Relaxed structures: Ni2AuZn

In Ni2AuZn, a fraction x of the Au atoms was replaced by In. Every composition used one cell of 16 atoms with 4 of these sites, and the atoms and the lattice relaxed.

Ni8InAu3Zn4 (Immm), relaxed in PBEsol (VASP):
{"group": "Immm", "cell": {"a": 5.469, "b": 6.847, "c": 10.934}, "sites": [["Au", "2c", 0, 0, 0.5], ["Au", "4j", 0, 0.5, 0.2489], ["In", "2a", 0, 0, 0], ["Ni", "16o", 0.25, 0.252, 0.3747], ["Zn", "2b", 0, 0.5, 0.5], ["Zn", "2d", 0, 0.5, 0], ["Zn", "4i", 0, 0, 0.2548]]}

Ni4InAuZn2 (Cmmm), relaxed in r2SCAN (VASP):
{"group": "Cmmm", "cell": {"a": 5.533, "b": 6.833, "c": 5.557}, "sites": [["Au", "2a", 0, 0, 0], ["In", "2c", 0, 0.5, 0.5], ["Ni", "8m", 0.25, 0.25, 0.2491], ["Zn", "2b", 0, 0.5, 0], ["Zn", "2d", 0, 0, 0.5]]}

Ni4InAuZn2 (Cmmm), relaxed in PBEsol (VASP):
{"group": "Cmmm", "cell": {"a": 5.491, "b": 6.839, "c": 5.514}, "sites": [["Au", "2a", 0, 0, 0], ["In", "2c", 0, 0.5, 0.5], ["Ni", "8m", 0.25, 0.25, 0.2486], ["Zn", "2b", 0, 0.5, 0], ["Zn", "2d", 0, 0, 0.5]]}

Ni8In3AuZn4 (Immm), relaxed in PBEsol (VASP):
{"group": "Immm", "cell": {"a": 5.543, "b": 6.828, "c": 11.069}, "sites": [["Au", "2b", 0, 0.5, 0.5], ["In", "2d", 0, 0.5, 0], ["In", "4i", 0, 0, 0.2484], ["Ni", "16o", 0.2485, 0.2479, 0.3755], ["Zn", "2a", 0, 0, 0], ["Zn", "2c", 0, 0, 0.5], ["Zn", "4j", 0, 0.5, 0.2543]]}

Ni2InZn (I4/mmm), relaxed in r2SCAN (VASP):
{"group": "I4/mmm", "cell": {"a": 4.239, "c": 5.972}, "sites": [["In", "2a", 0, 0, 0], ["Ni", "4d", 0, 0.5, 0.25], ["Zn", "2b", 0, 0, 0.5]]}

Ni2InZn (started in I4/mmm), relaxed in PBEsol (VASP):
{"group": "Fmmm", "cell": {"a": 5.935, "b": 5.964, "c": 5.986}, "sites": [["In", "4a", 0, 0, 0], ["Ni", "8f", 0.25, 0.25, 0.25], ["Zn", "4b", 0, 0, 0.5]]}
